Relaxed structures from a DFT study of P on Be's site in BeO (P63mc)

They can include metastable forms and reference structures, such as a clean host or a free molecule. Learned potentials proposed many of the starting structures, and made any amorphous part.

A periodic cell (Be51O52P, charge -3), relaxed in r2SCAN:
104
Lattice="6.7271 6.991 0 -2.6908 9.3213 0 4.0363 2.3303 8.741" pbc="T T T"
Be 5.599 10.219 0.158
P 6.372 8.344 0.729
O 3.99 3.815 1.632
O 1.37 3.961 1.608
O -0.02 6.203 1.631
O 2.657 6.213 1.635
O 1.273 8.532 1.638
O 0.074 10.845 1.606
O 2.723 10.878 1.642
O 4.017 13.202 1.631
O 5.241 6.026 1.662
O -1.351 8.518 1.667
O 3.808 8.531 1.671
O 5.394 10.873 1.708
Be 2.643 3.063 2.147
Be 1.331 5.463 2.143
Be 5.117 7.617 2.073
Be 1.378 10.086 2.142
Be 5.357 12.425 2.13
Be 3.995 14.761 2.148
Be 3.947 5.342 2.181
Be -0.04 7.738 2.161
Be 2.576 7.751 2.187
Be -1.201 10.062 2.236
Be 4.042 10.07 2.185
Be 2.678 12.421 2.155
O 7.138 8.811 2.339
Be 6.792 10.283 2.309
O 5.325 7.745 3.745
O 2.663 3.087 3.82
O 3.996 5.41 3.828
O 1.341 5.456 3.804
O 0.007 7.73 3.827
O 2.66 7.762 3.829
O 1.37 10.082 3.795
O 4.038 10.097 3.829
O 2.675 12.427 3.811
O 5.358 12.459 3.813
O 4.028 14.765 3.794
O 5.509 16.973 3.922
Be 6.768 8.572 3.983
O 6.698 10.274 3.961
Be 5.378 6.223 4.313
Be 2.69 10.858 4.343
Be 4.029 13.226 4.327
Be 1.344 3.925 4.399
Be 4.015 3.869 4.374
Be 2.666 6.222 4.358
Be 1.335 8.535 4.368
Be 4.034 8.539 4.352
Be 0.027 10.844 4.377
Be 5.345 10.926 4.407
Be 6.722 13.193 4.361
Be 5.398 15.487 4.389
O 5.424 6.241 5.92
O 4.065 13.239 5.934
O 4.036 3.887 6.008
O 2.66 6.235 5.958
O 1.325 8.55 5.992
O 4.047 8.546 5.981
O 9.434 8.529 5.981
O 6.743 8.562 5.981
O 2.674 10.843 5.952
O 5.342 10.903 6.037
O 8.075 10.911 5.997
O 6.736 13.202 6.01
O 5.389 15.509 6.021
Be 2.676 3.096 6.529
Be 4.051 5.506 6.507
Be 5.414 7.795 6.507
Be 8.052 7.775 6.514
Be 1.341 10.103 6.546
Be 6.719 10.091 6.515
Be 2.733 12.422 6.514
Be 4.026 14.76 6.519
Be 2.698 7.77 6.591
Be 4.011 10.101 6.575
Be 5.379 12.444 6.566
Be 8.104 12.437 6.568
Be 6.735 14.755 6.554
O 4.084 5.847 7.967
O 9.123 9.928 8.039
O 3.063 12.273 7.973
O 2.657 7.945 8.141
O 6.726 5.426 8.163
O 8.032 7.703 8.179
O 5.423 7.836 8.162
O 4.044 10.075 8.2
O 6.66 10.103 8.176
O 5.493 12.446 8.198
O 8.114 12.384 8.2
O 6.739 14.757 8.195
O 8.036 17.129 8.181
Be 5.371 6.267 8.659
Be 4.004 8.535 8.679
Be 9.376 8.524 8.722
Be 6.72 8.559 8.694
Be 8.013 10.836 8.723
Be 5.346 10.875 8.703
Be 2.641 10.984 8.718
Be 4.063 13.182 8.674
Be 6.812 13.203 8.728
Be 5.362 15.504 8.708
Be 8.096 15.562 8.701

A periodic cell (Be51O52P, charge -3), relaxed in r2SCAN:
104
Lattice="6.7271 6.991 0 -2.6908 9.3213 0 4.0363 2.3303 8.741" pbc="T T T"
Be -1.359 8.577 0.029
Be -0.135 10.869 0.045
Be 5.814 6.647 0.095
P 0.449 1.265 0.357
O 4.044 3.877 1.639
O 0.024 6.156 1.649
O 2.706 6.203 1.641
O 4.015 8.528 1.633
O 2.741 10.859 1.648
O 5.381 10.886 1.631
O 4.016 13.2 1.649
O 1.352 3.859 1.659
O 5.41 6.239 1.687
O 1.357 8.513 1.659
O 0.166 10.881 1.748
O -1.266 8.371 1.754
Be 4.063 5.433 2.122
O 6.586 8.609 2.111
Be -1.27 10.043 2.059
Be 2.711 3.086 2.187
Be 1.368 5.403 2.15
Be 0.046 7.692 2.212
Be 2.694 7.748 2.157
Be 1.408 10.066 2.192
Be 4.072 10.075 2.154
Be 6.708 10.141 2.242
Be 2.684 12.415 2.16
Be 5.379 12.421 2.153
Be 4.057 14.749 2.2
Be 5.315 7.762 2.285
O 2.683 3.1 3.839
O 1.349 5.434 3.804
O 4.032 5.415 3.811
O 2.69 7.758 3.82
O 1.373 10.05 3.824
O 4.056 10.072 3.814
O 2.685 12.406 3.814
O 5.379 12.423 3.807
O 4.031 14.749 3.829
O 0.028 7.726 3.861
O 5.312 7.726 3.922
O 8.104 7.724 3.852
O 6.715 10.162 3.898
Be 2.684 6.205 4.337
Be 6.734 8.532 4.314
Be -0.001 10.834 4.347
Be 2.696 10.827 4.327
Be 4.047 13.207 4.328
Be 1.335 3.895 4.367
Be 4.018 3.873 4.364
Be 5.373 6.189 4.381
Be 1.351 8.518 4.381
Be 4.019 8.526 4.408
Be 5.37 10.879 4.393
Be 6.729 13.181 4.372
Be 5.393 15.525 4.364
O 2.641 6.222 5.946
O 2.674 10.805 5.915
O 4.066 13.217 5.918
O 4.022 3.877 5.999
O 5.405 6.2 5.982
O 1.327 8.525 6.014
O 4.013 8.527 6.039
O 6.717 8.552 5.995
O 5.335 10.876 6.026
O 8.029 10.908 5.964
O 6.71 13.19 6.012
O 5.383 15.506 5.997
O 6.73 17.823 5.958
Be 2.718 12.388 6.394
Be 4.015 5.472 6.544
Be 1.324 10.096 6.536
Be 9.35 10.065 6.526
Be 8.063 12.421 6.54
Be 4.031 14.738 6.537
Be 5.387 7.75 6.573
Be 2.671 7.752 6.577
Be 8.063 7.761 6.592
Be 4.001 10.089 6.588
Be 6.709 10.09 6.556
Be 5.352 12.424 6.586
Be 6.707 14.748 6.552
O 3.053 12.177 7.839
O 3.969 5.87 7.996
O 8.978 9.894 7.977
O 6.701 5.39 8.17
O 7.93 7.638 8.151
O 2.603 7.843 8.212
O 5.389 7.798 8.205
O 4.039 10.032 8.223
O 6.622 10.106 8.194
O 5.432 12.421 8.22
O 8.066 12.43 8.183
O 6.708 14.747 8.197
O 8.074 17.1 8.169
Be 5.318 6.15 8.697
Be 4.033 8.516 8.722
Be 6.746 8.521 8.687
Be 8.02 10.835 8.677
Be 5.342 10.864 8.729
Be 6.728 13.193 8.727
Be 9.408 13.241 8.691
Be 5.333 15.526 8.699
Be 8.019 15.588 8.724

A periodic cell (Be51O52P, charge -2, atomic moments summing to 0.7 μB), relaxed in r2SCAN:
104
Lattice="6.7271 6.991 0 -2.6908 9.3213 0 4.0363 2.3303 8.741" pbc="T T T"
Be 5.548 10.278 0.108
P 6.268 8.345 0.575
O 1.395 3.97 1.623
O -0.013 6.218 1.629
O 2.673 6.218 1.639
O 1.298 8.539 1.638
O 0.094 10.86 1.632
O 2.733 10.868 1.638
O 1.329 13.146 1.637
O 4.036 13.191 1.634
O 5.269 6.021 1.699
O 3.876 8.517 1.671
O -1.362 8.552 1.657
O 5.414 10.849 1.691
O 7.123 8.781 1.982
Be 1.339 5.472 2.15
Be 5.17 7.576 2.121
Be 5.376 12.413 2.125
Be 2.682 3.084 2.154
Be 3.961 5.343 2.196
Be -0.034 7.758 2.159
Be 2.605 7.751 2.187
Be -1.204 10.082 2.247
Be 1.39 10.091 2.156
Be 4.052 10.072 2.185
Be 2.696 12.417 2.162
Be 4.014 14.738 2.166
Be 6.815 10.239 2.276
O 2.678 3.094 3.821
O 4.003 5.412 3.842
O 1.332 5.453 3.806
O -0.004 7.757 3.821
O 2.67 7.761 3.829
O 5.365 7.751 3.763
O 1.367 10.088 3.808
O 4.041 10.092 3.829
O 2.686 12.424 3.82
O 5.373 12.433 3.812
O 4.041 14.752 3.811
O 8.127 7.723 3.883
O 6.723 10.162 3.899
Be 5.385 6.207 4.329
Be 6.739 8.547 4.296
Be 4.037 13.208 4.347
Be 1.342 3.912 4.368
Be 4.027 3.871 4.384
Be 2.668 6.217 4.366
Be 1.339 8.541 4.367
Be 4.033 8.536 4.351
Be 0.021 10.854 4.365
Be 2.695 10.866 4.361
Be 5.369 10.894 4.379
Be 6.717 13.205 4.353
Be 5.387 15.516 4.377
O 5.424 6.239 5.934
O 4.026 3.885 6.022
O 2.665 6.234 5.97
O 4.048 8.547 5.982
O 1.33 8.553 5.993
O 6.736 8.557 5.977
O 2.682 10.862 5.983
O 5.36 10.893 6.013
O 8.048 10.91 5.963
O 4.051 13.221 5.971
O 6.726 13.212 5.999
O 5.387 15.524 6.011
O 6.733 17.841 5.966
Be 2.646 3.093 6.485
Be 4.054 5.5 6.524
Be 5.39 7.779 6.531
Be 8.069 7.766 6.543
Be 1.339 10.105 6.546
Be 6.713 10.107 6.529
Be 8.087 12.442 6.539
Be 4.032 14.759 6.531
Be 6.733 14.761 6.546
Be 2.692 7.773 6.588
Be 4.019 10.101 6.558
Be 2.706 12.434 6.566
Be 5.381 12.442 6.552
O 4.118 5.814 7.999
O 9.051 9.908 7.979
O 2.665 7.926 8.146
O 2.93 12.342 8.092
O 6.736 5.433 8.176
O 8.031 7.702 8.191
O 5.421 7.845 8.168
O 4.032 10.097 8.19
O 6.637 10.108 8.178
O 5.453 12.445 8.19
O 8.077 12.395 8.171
O 6.737 14.758 8.188
O 8.038 17.126 8.185
Be 5.393 6.282 8.675
Be 4.003 8.541 8.683
Be 9.389 8.537 8.737
Be 6.721 8.559 8.707
Be 2.668 10.932 8.712
Be 5.337 10.883 8.709
Be 7.977 10.852 8.689
Be 4.064 13.195 8.7
Be 6.786 13.21 8.718
Be 5.373 15.508 8.715
Be 8.097 15.551 8.701

A periodic cell (Be111O112P, charge +3), relaxed in r2SCAN:
224
Lattice="-1.3454 11.6517 -4.3705 -9.4179 6.991 4.3705 9.4179 -2.3303 8.741" pbc="T T T"
O -1.345 8.544 -2.714
O -2.695 10.868 -2.716
O 0.004 10.868 -2.716
O -4.045 13.205 -2.716
Be -1.346 10.069 -2.147
Be -2.831 12.348 -2.119
O -0.001 3.011 -0.504
O -1.344 5.429 -0.528
O -2.691 7.77 -0.53
O 0.001 7.763 -0.528
O -4.034 10.1 -0.53
O -1.345 10.096 -0.528
O 1.343 10.096 -0.53
O -5.38 12.43 -0.531
O -2.691 12.429 -0.549
O -6.727 14.758 -0.531
P -0.001 1.551 -0.006
Be -2.709 6.236 0.006
Be 0 6.227 0.014
Be -4.035 8.544 0.007
Be -1.344 8.538 0.013
Be 1.347 8.541 0.012
Be -5.379 10.877 0.006
Be -2.689 10.86 0.022
Be 0.001 10.859 0.023
Be 2.69 10.873 0.009
Be -6.728 13.207 0.006
Be -4.049 13.213 0.02
Be -1.346 13.204 0.011
Be -8.064 15.509 0.006
Be -5.389 15.54 0.011
Be -1.482 3.975 0.055
Be -9.408 17.702 0.055
O -0.001 1.554 1.544
O -1.347 13.203 1.64
O -4.038 3.885 1.656
O -1.349 3.891 1.654
O 1.349 3.891 1.654
O -5.387 6.217 1.656
O -2.695 6.218 1.654
O 0 6.216 1.658
O 2.694 6.219 1.654
O -6.731 8.546 1.652
O -4.04 8.546 1.656
O -1.347 8.546 1.656
O 1.346 8.546 1.656
O 4.041 8.548 1.656
O -8.073 10.872 1.653
O -5.386 10.874 1.656
O -2.693 10.876 1.652
O 0 10.876 1.653
O 2.694 10.875 1.656
O -9.418 13.201 1.657
O -6.729 13.202 1.657
O -4.038 13.203 1.652
O -8.072 15.531 1.654
O -5.383 15.534 1.655
Be -2.717 3.122 2.222
Be 2.717 3.122 2.222
Be -4.041 5.445 2.193
Be 4.042 5.445 2.192
Be -1.355 5.484 2.207
Be 1.355 5.484 2.207
Be -5.369 7.763 2.179
Be -2.69 7.777 2.191
Be 0 7.781 2.194
Be 2.69 7.777 2.19
Be -6.714 10.106 2.17
Be -4.033 10.099 2.188
Be -1.345 10.099 2.193
Be 1.343 10.099 2.189
Be 4.022 10.092 2.177
Be -8.071 12.443 2.179
Be -5.38 12.431 2.188
Be -2.692 12.427 2.19
Be -0.001 12.427 2.19
Be -9.414 14.752 2.195
Be -6.721 14.755 2.19
Be -4.039 14.756 2.186
Be -8.039 17.057 2.208
Be 1.486 0.695 2.253
Be 0 3.271 2.253
O 1.344 0.776 3.822
O 4.034 0.777 3.841
O -2.694 3.109 3.842
O -0.001 3.106 3.822
O 2.691 3.107 3.842
O 5.381 3.106 3.841
O -6.736 5.443 3.842
O -4.043 5.441 3.841
O -1.348 5.438 3.841
O 1.347 5.438 3.841
O 4.036 5.437 3.839
O -5.392 7.771 3.841
O -2.69 7.768 3.839
O 0.002 7.768 3.841
O 2.697 7.772 3.84
O 5.39 7.775 3.841
O -6.721 10.103 3.848
O -4.033 10.099 3.84
O -1.345 10.098 3.838
O 1.344 10.099 3.838
O 4.045 10.102 3.84
O -8.074 12.42 3.842
O -5.38 12.432 3.841
O -2.69 12.43 3.836
O -0.003 12.428 3.836
O -6.726 14.761 3.84
O -4.037 14.758 3.837
O -8.153 7.816 3.864
Be -2.693 15.515 4.337
Be 2.703 1.56 4.391
Be 5.379 1.559 4.374
Be -1.359 3.893 4.388
Be 1.359 3.893 4.388
Be 4.043 3.885 4.379
Be -5.373 6.209 4.382
Be -2.694 6.219 4.377
Be 0 6.222 4.377
Be 2.694 6.219 4.376
Be 5.372 6.189 4.374
Be 6.717 8.382 4.424
Be -1.341 8.549 4.371
Be 1.344 8.546 4.372
Be 4.025 8.539 4.38
Be -6.58 8.618 4.425
Be -4.007 8.551 4.374
Be -5.336 10.901 4.38
Be -2.68 10.878 4.373
Be -0.004 10.874 4.371
Be 2.66 10.878 4.374
Be 5.232 10.948 4.425
Be -7.936 10.967 4.425
Be -6.709 13.229 4.377
Be -4.028 13.207 4.372
Be -1.345 13.196 4.369
Be 1.334 13.203 4.371
Be -5.381 15.537 4.37
O 6.73 -0.774 6.023
O 2.691 1.551 6.023
O 5.384 1.552 6.028
O -1.346 3.882 6.022
O 1.346 3.881 6.022
O 4.038 3.882 6.025
O 6.728 3.881 6.027
O -5.382 6.213 6.027
O -2.692 6.214 6.024
O 0 6.215 6.029
O 2.692 6.213 6.024
O 5.381 6.21 6.023
O -6.72 8.544 6.024
O -4.034 8.546 6.021
O -1.345 8.549 6.024
O 1.345 8.547 6.024
O 4.036 8.545 6.026
O -5.382 10.876 6.025
O -2.692 10.878 6.023
O -0.001 10.879 6.023
O 2.686 10.877 6.022
O -4.034 13.209 6.025
O -1.346 13.209 6.026
O 1.343 13.208 6.026
O -2.687 15.537 6.022
Be 6.712 0.785 6.54
Be 0 3.103 6.549
Be 8.071 3.122 6.549
Be -1.349 5.436 6.542
Be 1.349 5.435 6.542
Be -2.684 7.77 6.549
Be -0.002 7.776 6.539
Be 2.682 7.765 6.55
Be -1.346 14.74 6.539
Be -4.048 14.751 6.548
Be 4.032 0.776 6.558
Be 2.695 3.103 6.556
Be 5.379 3.11 6.558
Be -4.029 5.431 6.558
Be 4.033 5.43 6.556
Be 6.724 5.43 6.563
Be 5.348 7.736 6.576
Be -5.337 7.755 6.577
Be -4.025 10.102 6.563
Be -1.346 10.104 6.551
Be 1.335 10.1 6.553
Be 3.991 10.086 6.575
Be -2.692 12.424 6.556
Be -0.001 12.424 6.555
Be 2.681 12.429 6.562
O 8.153 -1.506 8.234
O 4.031 0.777 8.212
O 6.72 0.781 8.22
O -0.001 3.102 8.201
O 2.689 3.105 8.207
O 5.379 3.111 8.213
O -4.039 5.439 8.209
O -1.35 5.436 8.21
O 1.35 5.435 8.21
O 4.038 5.439 8.209
O -2.695 7.771 8.205
O 0.001 7.774 8.21
O 2.695 7.771 8.205
O -1.346 10.099 8.209
O 1.347 10.1 8.208
O -2.693 12.425 8.213
O 0.002 12.425 8.213
O -1.345 14.75 8.219
Be 1.345 3.863 8.708
Be 4.03 3.888 8.74
Be -2.71 6.223 8.709
Be 0 6.215 8.652
Be 2.709 6.223 8.709
Be -1.362 8.557 8.708
Be 1.361 8.557 8.709
Be -2.694 10.869 8.743
Be 0.001 10.869 8.74
Be -1.345 13.153 8.75
Be 5.335 1.579 8.75
O 1.342 3.884 10.392
O 0 6.214 10.365
O -1.346 8.542 10.394
Be -1.363 5.426 10.713
Be 1.362 5.426 10.712
Be -0.001 7.788 10.713
Be 2.701 3.098 10.919

A periodic cell (Be111O112P, charge +1), relaxed in r2SCAN:
224
Lattice="-1.3454 11.6517 -4.3705 -9.4179 6.991 4.3705 9.4179 -2.3303 8.741" pbc="T T T"
O -1.342 8.559 -2.726
O -2.699 10.9 -2.716
O 0.006 10.892 -2.748
O -4.11 13.223 -2.696
Be -1.336 10.106 -2.189
Be -2.839 12.411 -2.103
O -0.114 3.115 -0.466
O -1.363 5.455 -0.53
O -2.687 7.782 -0.544
O -0.001 7.768 -0.533
O -4.038 10.102 -0.539
O -1.345 10.108 -0.544
O 1.342 10.102 -0.543
O -5.391 12.42 -0.524
O -2.719 12.428 -0.51
O -6.71 14.716 -0.529
Be -1.47 3.972 0.05
Be -2.712 6.246 0.001
Be -0.009 6.226 0.01
Be -4.034 8.549 -0.005
Be 1.345 8.547 -0.001
Be -1.344 8.552 -0.002
Be -5.384 10.872 0.003
Be -2.695 10.867 0.015
Be -0.003 10.871 0.001
Be -6.732 13.187 0.011
Be -4.061 13.211 0.03
Be -1.36 13.213 0.007
Be -8.049 15.475 0.008
Be -5.387 15.53 0.01
P 0.01 1.551 0.108
O -5.382 6.217 1.643
O -6.665 8.577 1.564
O -4.015 8.556 1.638
O -1.336 8.556 1.646
O 1.349 8.551 1.649
O 0 10.883 1.642
O 2.69 10.88 1.646
O -1.351 13.207 1.641
O -0.219 1.682 1.738
O -4.061 3.895 1.656
O -1.398 3.941 1.676
O 1.32 3.883 1.657
O -2.701 6.239 1.65
O -0.005 6.224 1.657
O 2.686 6.216 1.652
O 4.038 8.55 1.655
O -8.086 10.865 1.662
O -5.381 10.88 1.653
O -2.689 10.879 1.652
O -9.425 13.201 1.658
O -6.737 13.194 1.663
O -4.047 13.209 1.665
O -8.072 15.518 1.663
O -5.388 15.534 1.659
Be 1.445 0.721 2.214
Be -2.738 3.134 2.222
Be 2.69 3.099 2.182
Be 4.035 5.438 2.182
Be -4.043 5.45 2.189
Be -1.369 5.49 2.206
Be 1.344 5.462 2.195
Be -5.354 7.769 2.183
Be -2.682 7.788 2.188
Be 0.004 7.783 2.187
Be 2.69 7.775 2.185
Be -6.718 10.084 2.163
Be -4.032 10.099 2.185
Be -1.344 10.104 2.186
Be 1.342 10.104 2.18
Be 4.024 10.101 2.18
Be -8.08 12.428 2.187
Be -5.388 12.424 2.195
Be -2.696 12.43 2.189
Be -0.004 12.433 2.181
Be -9.419 14.759 2.188
Be -6.728 14.751 2.194
Be -4.045 14.762 2.196
Be -8.056 17.075 2.173
Be -0.059 3.247 2.269
O -7.536 7.458 3.543
O 1.333 0.786 3.814
O 4.031 0.781 3.826
O 2.684 3.108 3.826
O 5.38 3.113 3.834
O -6.645 5.304 3.837
O -4.005 5.424 3.837
O -1.34 5.449 3.848
O 1.348 5.443 3.836
O 4.038 5.444 3.831
O -5.225 7.766 3.836
O -2.643 7.775 3.839
O 0.015 7.773 3.836
O 2.697 7.774 3.835
O 5.394 7.788 3.838
O -6.741 10.072 3.827
O -4.025 10.108 3.836
O -1.343 10.104 3.835
O 1.336 10.102 3.831
O 4.014 10.108 3.837
O -8.085 12.412 3.845
O -5.389 12.422 3.844
O -2.695 12.432 3.835
O -0.008 12.431 3.828
O -6.728 14.755 3.844
O -4.041 14.761 3.845
O -2.694 3.107 3.853
O -0.012 3.133 3.861
Be -7.95 6.162 4.296
Be -6.621 8.465 4.296
Be 4.033 -0.773 4.364
Be 2.694 1.562 4.368
Be 5.377 1.56 4.365
Be -1.364 3.904 4.398
Be 1.352 3.897 4.383
Be 4.037 3.888 4.362
Be -5.345 6.195 4.351
Be -2.681 6.225 4.377
Be 0.004 6.225 4.376
Be 2.694 6.221 4.368
Be 5.383 6.211 4.364
Be 1.347 8.55 4.369
Be 6.736 8.474 4.398
Be -3.969 8.554 4.377
Be -1.324 8.551 4.373
Be 4.029 8.55 4.374
Be -8.009 10.907 4.401
Be -5.373 10.864 4.366
Be -2.687 10.882 4.37
Be -0.008 10.88 4.368
Be 2.655 10.881 4.371
Be 5.246 10.941 4.418
Be -6.724 13.21 4.375
Be -4.039 13.204 4.372
Be -1.351 13.204 4.365
Be 1.332 13.207 4.365
Be -5.384 15.538 4.373
O 6.732 -0.77 6.032
O 2.686 1.554 6.007
O 5.377 1.558 6.019
O -1.356 3.891 6.032
O 1.345 3.886 6.019
O 4.036 3.887 6.006
O 6.725 3.889 6.02
O -5.376 6.212 6.015
O -2.689 6.218 6.03
O 0 6.217 6.025
O 2.692 6.217 6.014
O 5.385 6.223 6.01
O -6.738 8.533 5.993
O -1.34 8.547 6.028
O 1.34 8.545 6.02
O 4.032 8.549 6.019
O -4.021 8.553 6.032
O -5.393 10.87 6.017
O -2.695 10.88 6.023
O -0.01 10.873 6.02
O 2.665 10.87 6.02
O -4.04 13.211 6.024
O -1.354 13.202 6.018
O 1.342 13.186 6.009
O -2.689 15.55 6.03
Be -0.007 3.109 6.547
Be 2.695 3.107 6.543
Be 1.347 5.44 6.549
Be 4.039 5.437 6.542
Be 6.73 5.446 6.549
Be -5.36 7.764 6.542
Be 2.684 7.77 6.546
Be -1.329 14.756 6.53
Be 4.027 0.781 6.55
Be 6.707 0.789 6.556
Be 5.375 3.116 6.551
Be 8.064 3.119 6.554
Be -4.034 5.437 6.556
Be -1.346 5.444 6.56
Be -2.684 7.772 6.559
Be -0.001 7.769 6.556
Be 5.364 7.759 6.56
Be -4.034 10.102 6.556
Be -1.351 10.101 6.555
Be 1.326 10.096 6.557
Be 3.981 10.094 6.575
Be -2.691 12.43 6.554
Be -0.004 12.424 6.551
Be 2.673 12.422 6.562
Be -4.038 14.761 6.551
O 4.02 0.779 8.201
O 6.681 0.804 8.225
O -0.014 3.101 8.185
O 2.698 3.101 8.18
O 5.374 3.12 8.204
O -4.037 5.441 8.211
O -1.342 5.441 8.221
O 1.351 5.435 8.194
O 4.049 5.438 8.18
O -2.693 7.769 8.213
O -0.002 7.761 8.22
O 2.689 7.781 8.188
O -1.352 10.093 8.21
O 1.335 10.089 8.213
O -2.687 12.437 8.207
O -0.003 12.411 8.207
O -1.327 14.783 8.195
O 8.013 -1.456 8.274
Be 5.331 1.583 8.748
Be -1.346 3.879 8.728
Be 1.347 3.858 8.698
Be 4.027 3.894 8.733
Be -2.697 6.22 8.732
Be 0.019 6.203 8.727
Be 2.716 6.225 8.698
Be -1.354 8.546 8.733
Be 1.347 8.543 8.729
Be -2.693 10.88 8.738
Be -0.009 10.867 8.742
Be -1.331 13.204 8.733
O 1.348 3.816 10.304
O 0.031 6.197 10.424
O -1.349 8.539 10.404
Be -1.341 5.444 10.83
Be 1.494 5.352 10.835
Be -0.006 7.761 10.831
Be 2.704 3.086 10.924
